Na2MgGeS4 (I-42m)

This crystal was derived from K2MgGeS4 (I-42m) by replacing K by Na.

The geometry is from PBEsol (VASP, 500 eV cutoff) under symmetry constraints. Single-point runs followed with TASK (VASP). Values from the hybrid HSE06 (VASP) and the machine-learned potential PET-MAD-S 1.6 follow a separate relaxation.

Computing times, on virtual CPUs of a shared AMD EPYC server
Method | k-points | One run
PBEsol (VASP) | 5×5×5 | 60 s on 1 CPU
TASK (VASP) | 5×5×5 | 4.2 min on 1 CPU
B1WC (VASP) | 3×3×3 | 1.8 min on 8 CPUs
HSE06 (VASP) | 3×3×3 | 2 min on 8 CPUs
PET-MAD-S 1.6 | n/a | under 1 s on 1 CPU
One run is the wall time to compute the 8-atom cell from scratch, at fixed geometry with those k-points, plus any analysis of its bands, orbitals and charges, which differs between methods. Semilocal runs correct the energies, forces and stresses of B1WC (VASP) and HSE06 (VASP) for a coarse k-mesh, and a single run's time leaves them out.

The formation energy's elemental references include the S8 molecule. TASK is a meta-GGA for band gaps, whose exchange depends strongly on the kinetic energy density, with LDA correlation. The HSE06 k-mesh is coarse, which can put its gap about 0.05 eV off.

{"space_group": "I-42m (No. 121)", "abc_angstrom": [7.148, 7.148, 6.285], "angles": [90, 90, 90], "sites": [["Mg", "2a", 0, 0, 0], ["S", "8i", 0.3264, 0.3264, 0.2198], ["Na", "4c", 0, 0.5, 0], ["Ge", "2b", 0, 0, 0.5]]}

Band gap (eV): PBEsol gives 2.42, HSE06 gives 3.79, TASK gives 3.60
Formation energy (eV/atom): PBEsol gives −0.986, HSE06 gives −1.049, PET-MAD-S 1.6 gives −1.163
Volume per atom (Å³): PBEsol gives 20.07, HSE06 gives 20.76, PET-MAD-S 1.6 gives 20.59
Mean static permittivity: PBEsol gives 11.9
Bulk modulus (GPa): PBEsol gives 35, PET-MAD-S 1.6 gives 34
Harmonic-mean electron mass (m_e): PBEsol gives 0.559, HSE06 gives 0.561, TASK gives 0.714
Harmonic-mean hole mass (m_e): PBEsol gives 0.99, HSE06 gives 1.01, TASK gives 1.04
Long-wavelength refractive index: PBEsol gives 2.26

In PBEsol the gap is direct; the valence edge is mainly S p; the conduction edge is mainly Ge s and S p.

At 0 K, PBEsol finds no imaginary vibration at the zone centre.